Relaxed structures: Rb2TeBr6

In Rb2TeBr6, a fraction x of the Br atoms was replaced by Cl. Every composition used one cell of 9 atoms with 6 of these sites, and the atoms and the lattice relaxed.

Rb2TeBr6 (I4/m), relaxed in vdW-DF3-opt1 (Quantum ESPRESSO):
{"group": "I4/m", "cell": {"a": 7.409, "c": 10.955}, "sites": [["Br", "4e", 0, 0, 0.2489], ["Br", "8h", 0.2058, 0.7193, 0.5], ["Rb", "4d", 0, 0.5, 0.25], ["Te", "2a", 0, 0, 0]]}

Rb2TeBr6 (I4/m), relaxed in LDA (CP2K):
{"group": "I4/m", "cell": {"a": 7.257, "c": 10.945}, "sites": [["Br", "4e", 0, 0, 0.2491], ["Br", "8h", 0.1939, 0.7153, 0.5], ["Rb", "4d", 0, 0.5, 0.25], ["Te", "2a", 0, 0, 0]]}

Rb2TeBr5Cl (I4), relaxed in PBEsol (our DFT code):
{"group": "I4", "cell": {"a": 7.488, "c": 10.809}, "sites": [["Br", "2a", 0, 0, 0.752], ["Br", "8c", 0.2169, 0.7241, 0.5014], ["Cl", "2a", 0, 0, 0.2379], ["Rb", "4b", 0, 0.5, 0.2513], ["Te", "2a", 0, 0, 0.0018]]}

Rb2TeBr3Cl3 (Cm), relaxed in PBEsol (our DFT code):
{"group": "Cm", "cell": {"a": 10.42, "b": 10.59, "c": 7.398, "beta": 134.66}, "sites": [["Br", "2a", 0.2256, 0, 0.506], ["Br", "2a", 0.2685, 0.5, 0.4842], ["Br", "2a", 0.2798, 0, 0.049], ["Cl", "2a", 0.2257, 0.5, 0.9414], ["Cl", "4b", 0.495, 0.2596, 0.9945], ["Rb", "4b", 0.0071, 0.2561, 0.5176], ["Te", "2a", 0.4961, 0.5, 0.9952]]}

Rb2TeBr3Cl3 (Cm), relaxed in vdW-DF3-opt1 (Quantum ESPRESSO):
{"group": "Cm", "cell": {"a": 10.372, "b": 10.328, "c": 7.354, "beta": 134.75}, "sites": [["Br", "2a", 0.2292, 0.5, 0.9726], ["Br", "2a", 0.2455, 0, 0.5215], ["Br", "2a", 0.2572, 0.5, 0.4843], ["Cl", "2a", 0.2663, 0, 0.0333], ["Cl", "4b", 0.0026, 0.2473, 0.0023], ["Rb", "4b", 0.4965, 0.2461, 0.4905], ["Te", "2a", 0.0036, 0, 0.0027]]}

Rb2TeBr3Cl3 (Cm), relaxed in LDA (CP2K):
{"group": "Cm", "cell": {"a": 10.125, "b": 10.316, "c": 7.191, "beta": 134.51}, "sites": [["Br", "2a", 0.2341, 0, 0.5209], ["Br", "2a", 0.2634, 0.5, 0.4697], ["Br", "2a", 0.2868, 0, 0.0501], ["Cl", "2a", 0.2171, 0.5, 0.9426], ["Cl", "4b", 0.4957, 0.2525, 0.9959], ["Rb", "4b", 0.006, 0.2561, 0.5147], ["Te", "2a", 0.4951, 0.5, 0.9955]]}

Rb2TeBrCl5 (Cm), relaxed in PBEsol (our DFT code):
{"group": "Cm", "cell": {"a": 10.22, "b": 10.501, "c": 7.255, "beta": 134.71}, "sites": [["Br", "2a", 0.2716, 0.5, 0.4844], ["Cl", "2a", 0.2141, 0, 0.4938], ["Cl", "2a", 0.2216, 0.5, 0.94], ["Cl", "2a", 0.2774, 0, 0.0646], ["Cl", "4b", 0.0005, 0.2425, 0.0034], ["Rb", "4b", 0.0072, 0.2553, 0.5035], ["Te", "2a", 0.0001, 0, 0.0032]]}

Rb2TeCl6 (I4/m), relaxed in PBEsol (our DFT code):
{"group": "I4/m", "cell": {"a": 7.199, "c": 10.357}, "sites": [["Cl", "4e", 0, 0, 0.2457], ["Cl", "8h", 0.2213, 0.275, 0], ["Rb", "4d", 0, 0.5, 0.25], ["Te", "2a", 0, 0, 0]]}

Rb2TeCl6 (I4/m), relaxed in vdW-DF3-opt1 (Quantum ESPRESSO):
{"group": "I4/m", "cell": {"a": 7.127, "c": 10.094}, "sites": [["Cl", "4e", 0, 0, 0.2527], ["Cl", "8h", 0.2394, 0.7452, 0.5], ["Rb", "4d", 0, 0.5, 0.25], ["Te", "2a", 0, 0, 0]]}

Rb2TeCl6 (I4/m), relaxed in LDA (CP2K):
{"group": "I4/m", "cell": {"a": 7.005, "c": 9.924}, "sites": [["Cl", "4e", 0, 0, 0.2563], ["Cl", "8h", 0.2368, 0.7502, 0.5], ["Rb", "4d", 0, 0.5, 0.25], ["Te", "2a", 0, 0, 0]]}
